Relaxed structures: Ba2ZrPbO6

In Ba2ZrPbO6, every Ba atom was replaced by Ca or Sr. Each began in the structure of Ba2ZrPbO6, and the atoms and the lattice relaxed within its symmetry.

Ba2ZrPbO6 (P4/mmm), relaxed in WC (SIESTA):
{"group": "P4/mmm", "cell": {"a": 5.996, "c": 4.264}, "sites": [["Ba", "2e", 0, 0.5, 0.5], ["O", "1b", 0, 0, 0.5], ["O", "1d", 0.5, 0.5, 0.5], ["O", "4j", 0.2437, 0.2437, 0], ["Pb", "1c", 0.5, 0.5, 0], ["Zr", "1a", 0, 0, 0]]}

Ca2ZrPbO6 (P4/mmm), unstable to distortion according to a learned potential, relaxed in PBE (VASP):
{"group": "P4/mmm", "cell": {"a": 5.908, "c": 4.202}, "sites": [["Ca", "2e", 0, 0.5, 0.5], ["O", "1b", 0, 0, 0.5], ["O", "1d", 0.5, 0.5, 0.5], ["O", "4j", 0.2457, 0.2457, 0], ["Pb", "1c", 0.5, 0.5, 0], ["Zr", "1a", 0, 0, 0]]}

Sr2ZrPbO6 (P4/mmm), unstable to distortion according to a learned potential, relaxed in PBE (VASP):
{"group": "P4/mmm", "cell": {"a": 5.962, "c": 4.239}, "sites": [["O", "1b", 0, 0, 0.5], ["O", "1d", 0.5, 0.5, 0.5], ["O", "4j", 0.2452, 0.2452, 0], ["Pb", "1c", 0.5, 0.5, 0], ["Sr", "2e", 0, 0.5, 0.5], ["Zr", "1a", 0, 0, 0]]}

Sr2ZrPbO6 (P4/mmm), unstable to distortion according to a learned potential, relaxed in WC (SIESTA):
{"group": "P4/mmm", "cell": {"a": 5.92, "c": 4.214}, "sites": [["O", "1b", 0, 0, 0.5], ["O", "1d", 0.5, 0.5, 0.5], ["O", "4j", 0.2445, 0.2445, 0], ["Pb", "1c", 0.5, 0.5, 0], ["Sr", "2e", 0, 0.5, 0.5], ["Zr", "1a", 0, 0, 0]]}
